Relaxed structures: Mg3SnSi2N6

Biaxial strain was applied to Mg3SnSi2N6 in the (11-20) plane. Positive strain is tensile. Indices refer to the conventional cell of the ordered crystal (P31m). The atoms and the rest of the lattice relaxed, so that the only stress is the imposed one.

Mg3SnSi2N6 (P31m), -1% biaxial strain in the (11-20) plane, relaxed in PBE (VASP):
{"group": "Cm", "cell": {"a": 5.599, "b": 9.537, "c": 5.317, "beta": 90.01}, "sites": [["Mg", "2a", 0.1829, 0.5, 0.4888], ["Mg", "4b", 0.1573, 0.1752, 0.4889], ["N", "2a", 0.2131, 0.5, 0.8911], ["N", "2a", 0.3354, 0, 0.4062], ["N", "4b", 0.142, 0.1903, 0.8913], ["N", "4b", 0.3352, 0.3332, 0.3316], ["Si", "4b", 0.3331, 0.3334, 0.0206], ["Sn", "2a", 0.3333, 0, 0.0294]]}

Mg3SnSi2N6 (P31m), +1% biaxial strain in the (11-20) plane, relaxed in PBE (VASP):
{"group": "Cm", "cell": {"a": 5.527, "b": 9.73, "c": 5.424, "beta": 90.02}, "sites": [["Mg", "2a", 0.3514, 0, 0.5118], ["Mg", "4b", 0.3255, 0.3248, 0.5117], ["N", "2a", 0.3812, 0, 0.1076], ["N", "2a", 0.4979, 0.5, 0.5961], ["N", "4b", 0.3108, 0.3098, 0.1077], ["N", "4b", 0.4982, 0.1665, 0.6715], ["Si", "4b", 0.0003, 0.3332, 0.978], ["Sn", "2a", 0.0001, 0, 0.9666]]}

Mg3SnSi2N6 (P31m), +2% biaxial strain in the (11-20) plane, relaxed in PBE (VASP):
{"group": "Cm", "cell": {"a": 5.494, "b": 9.826, "c": 5.478, "beta": 90.03}, "sites": [["Mg", "2a", 0.3144, 0, 0.4875], ["Mg", "4b", 0.3405, 0.3248, 0.4876], ["N", "2a", 0.1708, 0.5, 0.4028], ["N", "2a", 0.2848, 0, 0.8933], ["N", "4b", 0.1703, 0.1664, 0.3271], ["N", "4b", 0.3549, 0.3098, 0.8931], ["Si", "4b", 0.1661, 0.167, 0.0228], ["Sn", "2a", 0.1663, 0.5, 0.0351]]}

Mg3SnSi2N6 (P31m), +2% biaxial strain in the (11-20) plane, other dimensions held, relaxed in PBE (VASP):
{"group": "Cm", "cell": {"a": 5.562, "b": 9.826, "c": 5.478, "beta": 90.0}, "sites": [["Mg", "2a", 0.1487, 0.5, 0.5134], ["Mg", "4b", 0.1741, 0.1751, 0.5133], ["N", "2a", 0.0024, 0, 0.5979], ["N", "2a", 0.1186, 0.5, 0.106], ["N", "4b", 0.0021, 0.3335, 0.672], ["N", "4b", 0.1894, 0.1904, 0.1062], ["Si", "4b", 0.4996, 0.1669, 0.9767], ["Sn", "2a", 0.4997, 0.5, 0.9661]]}
